Computed properties of Pt2NiCo3 (C2/m)

Pt2NiCo3 was modelled from Pt2NiCu3 (C2/m; itself made from PtCu by substitution) by replacing Cu by Co.

We optimised the atoms and lattice with plane-wave r2SCAN in our DFT code, keeping the symmetry. We then ran PBEsol+SOC (VASP) on the result. For comparison we relaxed it with the hybrid HSE06 (our DFT code) and PBEsol (our DFT code).

Computing times, on virtual CPUs of a shared AMD EPYC server
Method | k-points | One run
r2SCAN (our DFT code) | 14×14×6 | 3.4 min on 2 CPUs
PBEsol (our DFT code) | 14×14×6 | 2 min on 2 CPUs
PBEsol+SOC (VASP) | 14×14×6 | not given
TASK (VASP) | 14×14×6 | not given
r2SCAN+rVV10 (our DFT code) | 14×14×6 | 2 min on 2 CPUs
HSE06 (our DFT code) | 11×11×5 | 2.5 min on 12 CPUs
PBEsol+DMFT (w2dynamics) | 14×14×14 | not given
One run is the wall time to compute the 6-atom cell from scratch, at fixed geometry with those k-points, plus any analysis of its bands, orbitals and charges, which differs between methods. DMFT's k-points and times are for primitive cells, which can have fewer atoms, and one run covers its bands and all the iterations of its loop.

r2SCAN tends to overstate a metal's moments. HSE06 tends to make a metal's bands too wide and its moments too large, so a GGA is often nearer to measurement. The density of states is a broadened average over interpolated bands, and can be 20% or more from the value at the Fermi level itself. Bulk Pt2NiCo3 was computed with parallel spins. At its relaxed geometry under PBEsol, the lower of two antiparallel starts ends about 55 meV per magnetic atom higher, and no other order was tried.

data_Pt2NiCo3
_symmetry_space_group_name_H-M 'C2/m'
_symmetry_Int_Tables_number 12
_cell_length_a 8.626
_cell_length_b 2.672
_cell_length_c 7.149
_cell_angle_alpha 90
_cell_angle_beta 114.13
_cell_angle_gamma 90
loop_
_atom_site_label
_atom_site_fract_x
_atom_site_fract_y
_atom_site_fract_z
Ni1 0 0.5 0.5
Co1 0.168 0 0.3484
Co2 0 0.5 0
Pt1 0.1636 0 0.8199

At 0 K, PBEsol finds no imaginary vibration at the zone centre.

Property | r2SCAN | HSE06 | PBEsol | PBEsol+SOC
Formation energy (eV/atom) | −0.059 | −0.359 | −0.016 | n/a
Spin moment per atom (μB) | 1.20 | 1.29 | 1.10 | 1.09
Volume per atom (Å³) | 12.53 | 13.30 | 12.21 | n/a
Bulk modulus (GPa) | 211 | n/a | 248 | n/a
Density of states at E_F (states/eV per atom) | 0.85 | 0.33 | 1.07 | 1.18
Shear modulus (GPa) | 83 | n/a | 118 | n/a
Debye temperature from elasticity (K) | 351 | n/a | 416 | n/a
Highest phonon at Γ (cm⁻¹) | n/a | n/a | 282 | n/a

It has no band gap in r2SCAN. It has none in HSE06 either. Dynamical mean-field theory (PBEsol+DMFT in w2dynamics; U = 7.3 eV and J = 0.88 eV on Co d; U = 8.5 eV and J = 0.93 eV on Ni d) describes the paramagnet at 600 K. Such results depend on U and J. The paramagnet is a metal whose quasiparticles are damped, so its mass enhancement is rough. It has a mass enhancement of 3.5 and unscreened d moments of up to 1.4 μB.